Relaxed structures: WMoS4

The amount of V in a sheet of strained WMoS4 was varied, by putting it in place of one Mo atom in cells of 36 and 24 atoms. In each cell the atoms relaxed at a fixed lattice.

A sheet of WMoS4, under +2% of biaxial strain in its plane, relaxed in PBE (GPAW):
6
Lattice="5.6293 0 0 0 3.2494 0 0 0 16.1355" pbc="T T F"
S 3.757 0 6.52
S 0.935 1.625 6.522
W 5.622 0 8.067
Mo 2.821 1.625 8.067
S 3.757 0 9.614
S 0.935 1.625 9.613

V substituting for Mo in a sheet of WMoS4, under +2% of biaxial strain in its plane, 16.7% V, spin-polarized, relaxed in PBE (GPAW):
36
Lattice="5.6293 -9.7482 0 5.6293 9.7482 0 0 0 16.1355" pbc="T T F"
S 6.568 -4.881 6.525
S 3.762 -3.253 6.524
S 0.938 -1.618 6.525
S 6.565 -1.631 6.525
S 9.381 0.002 6.524
S 6.557 1.625 6.526
S 9.381 3.247 6.524
S 6.565 4.88 6.525
S 3.762 6.502 6.524
S 3.743 0.024 6.555
S 0.961 1.625 6.555
S 3.743 3.225 6.555
W 5.617 -6.499 8.067
Mo 2.821 -4.875 8.067
W 5.627 -3.257 8.067
Mo 2.825 -1.63 8.067
Mo 8.451 -1.624 8.067
W 5.625 -0.007 8.067
W 11.246 0 8.067
V 2.819 1.625 8.067
Mo 8.441 1.625 8.067
W 5.625 3.256 8.067
Mo 2.825 4.879 8.067
W 5.627 6.506 8.067
S 6.568 -4.881 9.609
S 3.762 -3.253 9.61
S 0.938 -1.618 9.609
S 6.565 -1.631 9.609
S 3.743 0.024 9.579
S 9.381 0.002 9.61
S 0.961 1.625 9.579
S 6.557 1.625 9.608
S 3.743 3.225 9.579
S 9.381 3.247 9.61
S 6.565 4.88 9.609
S 3.762 6.502 9.61

V substituting for Mo in a sheet of WMoS4, under +2% of biaxial strain in its plane, 25% V, spin-polarized, relaxed in PBE (GPAW):
24
Lattice="5.6293 -6.4988 0 5.6293 6.4988 0 0 0 16.1355" pbc="T T F"
S 3.754 -3.252 6.524
S 6.564 -1.634 6.525
S 9.384 0.002 6.524
S 6.56 1.625 6.529
S 6.564 4.883 6.525
S 6.593 -4.874 6.556
S 3.745 0.023 6.557
S 3.745 3.226 6.557
W 5.617 -3.25 8.067
Mo 2.821 -1.628 8.067
Mo 8.45 -1.622 8.067
W 5.631 -0.013 8.067
W 11.246 0.001 8.067
V 2.823 1.625 8.067
Mo 8.448 1.625 8.067
W 5.631 3.262 8.067
S 6.593 -4.874 9.578
S 3.754 -3.252 9.61
S 6.564 -1.634 9.609
S 3.745 0.023 9.577
S 9.384 0.002 9.61
S 6.56 1.625 9.605
S 3.745 3.226 9.577
S 6.564 4.883 9.609
